Crystal record: RhPdGa (I4mm)

The starting structure is a calculated one from the Alexandria database (agm003155654).

Our DFT code relaxed the cell in r2SCAN, with our DFT code's soft PAW datasets, plane waves to 500 eV, Gaussian smearing of 0.1 eV. That geometry also served for the hybrid HSE06 (our DFT code). A copy was also relaxed with PBEsol (our DFT code) and the machine-learned potential PET-OMAD-S.

Computing times, on virtual CPUs of a shared AMD EPYC server
Method | k-points | One run
r2SCAN (our DFT code) | 12×12×12 | 45 s on 1 CPU
r2SCAN (VASP) | 12×12×12 | not given
PBEsol (our DFT code) | 12×12×12 | 27 s on 1 CPU
MVS (VASP) | 12×12×12 | not given
r2SCAN (our DFT code, second run) | 12×12×12 | 30 s on 1 CPU
HSE06 (our DFT code) | 11×11×11 | 83 s on 6 CPUs
PET-OMAD-S | n/a | under 1 s on 1 CPU
PBEsol+DMFT (w2dynamics) | 12×12×12 | not given
One run is the wall time to compute the 3-atom cell from scratch, at fixed geometry with those k-points, plus any analysis of its bands, orbitals and charges, which differs between methods. DMFT's k-points and times are for primitive cells, which can have fewer atoms, and one run covers its bands and all the iterations of its loop.

The Fermi velocity is from interpolated bands, which at times puts it 10 to 20% too low. HSE06 tends to make a metal's bands too wide and its moments too large, so a GGA is often nearer to measurement. The density of states is a broadened average over interpolated bands, and can be 20% or more from the value at the Fermi level itself.

The crystal is tetragonal (I4mm). Its primitive cell in fractional coordinates:
a, b, c = 2.911, 2.911, 5.407 Å; α, β, γ = 74.39°, 74.39°, 90°
Ga 0.3543 0.3543 0.2914
Rh 0.0001 0.0001 0.9998
Pd 0.6951 0.6951 0.6098

Property | r2SCAN | HSE06 | PBEsol | PET-OMAD-S
Formation energy (eV/atom) | −0.485 | n/a | −0.474 | −0.473
Volume per atom (Å³) | 14.12 | n/a | 13.90 | 13.87
Bulk modulus (GPa) | n/a | n/a | 201 | 189
Density of states at E_F (states/eV per atom) | 0.51 | 0.39 | 0.56 | n/a
Shear modulus (GPa) | n/a | n/a | 73 | 64
Debye temperature from elasticity (K) | n/a | n/a | 356 | 335
Highest phonon at Γ (cm⁻¹) | n/a | n/a | 228 | 226
Mean Fermi velocity (10⁵ m/s) | 5.8 | 7.6 | 5.2 | n/a

It has no band gap in r2SCAN, and the states at the Fermi level are mainly Rh d and Pd d. It has none in HSE06 either. Dynamical mean-field theory (PBEsol+DMFT in w2dynamics; U = 5.1 eV and J = 0.7 eV on Pd d; U = 4.5 eV and J = 0.67 eV on Rh d) describes the paramagnet at 600 K. Such results depend on U and J. The paramagnet is a Fermi liquid. It has a mass enhancement of 1.1 and no large unscreened d moment.

At 0 K, PBEsol finds no imaginary vibration at the zone centre.